Relaxed structures: Sn2BiSbSe5

One point defect at a time was put into Sn2BiSbSe5: Se vacancy (site 4 of 5); Sn-on-Sb antisite; Sn-on-Bi antisite. The perfect cell has 36 atoms. Its lattice was held, and the atoms relaxed.

Sn2BiSbSe5 (Cm), relaxed in r2SCAN:
{"group": "Cm", "cell": {"a": 13.346, "b": 5.895, "c": 9.411, "beta": 134.65}, "sites": [["Bi", "2a", 0.1946, 0.5, 0.8092], ["Sb", "2a", 0.3199, 0, 0.2269], ["Se", "2a", 0.0013, 0, 0.0079], ["Se", "2a", 0.0842, 0.5, 0.3896], ["Se", "2a", 0.2096, 0, 0.8162], ["Se", "2a", 0.3056, 0.5, 0.2011], ["Se", "2a", 0.4047, 0, 0.5955], ["Sn", "2a", 0.0974, 0, 0.3809], ["Sn", "2a", 0.4826, 0, 0.9727]]}

A neutral Se vacancy (site 4 of 5) in Sn2BiSbSe5 (Cm), 36-atom cell, relaxed in r2SCAN:
35
Lattice="6.6702 5.8946 6.6396 6.6702 -5.8946 6.6396 6.7206 -5.8946 -6.706" pbc="T T T"
Se 7.997 -5.895 -2.851
Sb 8.11 -3.046 -2.827
Se 10.763 -8.917 -1.457
Se 10.763 -2.873 -1.457
Sn 13.2 -8.795 -0.101
Sn 13.2 -2.995 -0.101
Sn 6.748 -5.895 0.025
Se 13.44 -5.895 0.003
Se 6.775 -2.992 -0.037
Sn 6.578 0 0.057
Se 9.357 -5.895 1.213
Sn 9.176 -3.062 1.237
Sn 2.622 0 1.329
Se 12.217 -8.875 2.572
Se 12.217 -2.914 2.572
Se 5.429 0 2.591
Bi 11.468 0 2.703
Bi 12.031 -5.895 2.822
Bi 5.322 -2.906 2.813
Se 14.697 -5.895 3.814
Sb 14.78 -2.848 3.813
Sb 8.471 0 3.801
Se 8.071 -2.945 3.86
Se 8.071 2.945 3.86
Sb 7.946 -5.895 4.09
Se 10.692 0 5.248
Se 10.894 -5.895 5.367
Se 6.799 -5.895 6.49
Se 13.445 -2.903 6.602
Sn 15.846 -2.833 7.876
Sn 9.118 0 7.973
Se 9.316 -2.954 8.122
Se 9.316 2.954 8.122
Se 12.264 0 9.337
Bi 11.992 -2.989 9.453

A neutral Se vacancy (site 4 of 5) in Sn2BiSbSe5 (Cm), 36-atom cell, relaxed in PBEsol:
35
Lattice="6.5614 5.8365 6.5391 6.5614 -5.8365 6.5391 6.5828 -5.8365 -6.5762" pbc="T T T"
Se 7.733 -5.837 -2.771
Sb 7.994 -2.97 -2.679
Se 10.512 -8.825 -1.394
Se 10.512 -2.848 -1.394
Sn 13.017 -8.742 -0.043
Se 6.636 -2.942 -0.038
Sn 13.017 -2.931 -0.043
Sn 6.414 0 0.009
Se 9.171 -5.837 1.309
Sn 9.124 -2.945 1.257
Sn 2.569 0 1.273
Se 11.924 -8.769 2.564
Se 11.924 -2.904 2.564
Se 5.375 0 2.603
Bi 11.843 -5.837 2.689
Bi 5.265 -2.904 2.711
Bi 11.393 0 2.671
Sb 8.218 0 3.712
Se 14.478 -5.837 3.842
Se 7.944 -2.916 3.863
Sb 14.555 -2.866 3.86
Se 7.944 2.916 3.863
Sb 7.899 -5.837 3.968
Se 10.488 0 5.218
Se 10.562 -5.837 5.251
Se 6.648 -5.837 6.464
Se 13.197 -2.895 6.501
Sn 13.095 0 6.539
Se 6.612 0 6.555
Sn 15.685 -2.892 7.796
Sn 9.054 0 7.839
Se 9.16 -2.922 7.948
Se 9.16 2.922 7.948
Se 11.959 0 9.193
Bi 11.827 -2.932 9.25

A neutral Sn-on-Sb antisite in Sn2BiSbSe5 (Cm), 36-atom cell, relaxed in r2SCAN:
36
Lattice="6.6702 5.8946 6.6396 6.6702 -5.8946 6.6396 6.7206 -5.8946 -6.706" pbc="T T T"
Se 8.061 -5.895 -2.781
Sb 8.146 -2.957 -2.815
Se 10.749 -8.819 -1.441
Se 10.749 -2.971 -1.441
Sn 13.205 -8.853 -0.081
Sn 13.205 -2.937 -0.081
Se 13.436 -5.895 -0.017
Se 6.793 -2.945 -0.049
Sn 9.222 -2.914 1.233
Sn 2.507 0 1.24
Se 9.366 -5.895 1.45
Se 9.386 0 1.387
Se 12.228 -8.845 2.596
Se 12.228 -2.944 2.596
Se 5.483 0 2.581
Bi 12.006 -5.895 2.78
Bi 5.335 -2.933 2.816
Bi 11.965 0 2.782
Sb 8.093 -5.895 3.845
Sb 14.817 -2.938 3.825
Se 14.735 -5.895 3.862
Se 8.009 -2.969 3.885
Sn 8.097 0 3.899
Se 8.009 2.969 3.885
Se 10.731 -5.895 5.275
Se 10.769 0 5.287
Se 6.723 -5.895 6.631
Sn 13.185 -5.895 6.601
Se 13.463 -2.95 6.59
Sn 13.214 0 6.56
Sn 15.892 -2.981 7.873
Sn 9.161 0 7.911
Se 9.3 -2.949 8.105
Se 9.3 2.949 8.105
Se 12.22 0 9.256
Bi 12.005 -2.962 9.455

A neutral Sn-on-Sb antisite in Sn2BiSbSe5 (Cm), 36-atom cell, relaxed in PBEsol:
36
Lattice="6.5614 5.8365 6.5391 6.5614 -5.8365 6.5391 6.5828 -5.8365 -6.5762" pbc="T T T"
Se 7.901 -5.837 -2.683
Sb 7.999 -2.921 -2.687
Se 10.497 -8.734 -1.378
Se 10.497 -2.939 -1.378
Se 6.627 -2.92 -0.052
Sn 13.011 -8.761 -0.022
Sn 13.011 -2.912 -0.022
Sn 6.459 0 -0.009
Sn 9.128 -2.901 1.224
Sn 2.551 0 1.216
Se 9.172 0 1.324
Se 9.174 -5.837 1.387
Se 11.913 -8.757 2.596
Se 11.913 -2.916 2.596
Se 5.316 0 2.573
Bi 11.834 -5.837 2.675
Bi 5.273 -2.915 2.734
Bi 11.801 0 2.7
Sb 7.992 -5.837 3.871
Se 14.48 -5.837 3.864
Se 7.889 -2.936 3.873
Sb 14.56 -2.916 3.852
Sn 7.97 0 3.877
Se 7.889 2.936 3.873
Se 10.485 -5.837 5.197
Se 10.53 0 5.215
Se 6.598 -5.837 6.513
Se 13.189 -2.916 6.487
Sn 13.004 0 6.503
Se 6.585 0 6.56
Sn 15.689 -2.935 7.763
Sn 9.103 0 7.771
Se 9.136 -2.92 7.937
Se 9.136 2.92 7.937
Se 11.914 0 9.13
Bi 11.834 -2.921 9.273

A neutral Sn-on-Bi antisite in Sn2BiSbSe5 (Cm), 36-atom cell, relaxed in r2SCAN:
36
Lattice="6.6702 5.8946 6.6396 6.6702 -5.8946 6.6396 6.7206 -5.8946 -6.706" pbc="T T T"
Sb 8.073 -2.948 -2.855
Se 8.046 -5.895 -2.79
Se 10.766 -8.877 -1.397
Se 10.766 -2.912 -1.397
Sn 13.209 -8.846 -0.097
Sn 13.209 -2.943 -0.097
Se 6.761 -2.95 -0.035
Sn 6.603 0 0.04
Sn 9.188 -2.964 1.211
Sn 2.54 0 1.286
Se 9.333 -5.895 1.423
Se 9.254 0 1.404
Se 12.238 -8.841 2.6
Se 12.238 -2.948 2.6
Se 5.498 0 2.641
Bi 12.054 -5.895 2.756
Bi 5.311 -2.962 2.844
Sn 12.058 0 2.792
Sb 14.744 -2.947 3.785
Sb 8.217 -5.895 3.942
Se 14.706 -5.895 3.872
Se 8.028 -2.949 3.893
Sb 8.159 0 3.876
Se 8.028 2.949 3.893
Se 10.676 -5.895 5.203
Se 10.687 0 5.227
Se 6.796 -5.895 6.594
Se 13.431 -2.944 6.605
Se 6.752 0 6.609
Sn 13.168 0 6.616
Sn 9.251 0 7.842
Sn 15.858 -2.931 7.851
Se 9.314 -2.945 8.114
Se 9.314 2.945 8.114
Se 12.146 0 9.22
Bi 11.981 -2.933 9.484

A neutral Sn-on-Bi antisite in Sn2BiSbSe5 (Cm), 36-atom cell, relaxed in PBEsol:
36
Lattice="6.5614 5.8365 6.5391 6.5614 -5.8365 6.5391 6.5828 -5.8365 -6.5762" pbc="T T T"
Se 7.906 -5.837 -2.685
Sb 7.96 -2.924 -2.703
Se 10.494 -8.78 -1.376
Se 10.494 -2.893 -1.376
Se 6.621 -2.919 -0.054
Sn 12.999 -8.758 -0.017
Sn 12.999 -2.916 -0.017
Sn 6.508 0 0.025
Sn 9.119 -2.925 1.218
Sn 2.554 0 1.252
Se 9.147 -5.837 1.378
Se 9.129 0 1.37
Se 11.916 -8.765 2.587
Se 11.916 -2.908 2.587
Se 5.323 0 2.595
Bi 11.845 -5.837 2.711
Bi 5.252 -2.918 2.743
Sn 11.857 0 2.715
Sb 14.521 -2.912 3.836
Sb 8.01 -5.837 3.924
Se 14.461 -5.837 3.863
Se 7.894 -2.921 3.873
Sb 8.028 0 3.876
Se 7.894 2.921 3.873
Se 10.478 -5.837 5.179
Se 10.484 0 5.165
Se 6.626 -5.837 6.496
Se 13.182 -2.918 6.485
Se 6.614 0 6.488
Sn 13.029 0 6.53
Sn 9.142 0 7.73
Sn 15.68 -2.911 7.758
Se 9.139 -2.916 7.931
Se 9.139 2.916 7.931
Se 11.891 0 9.115
Bi 11.813 -2.918 9.282
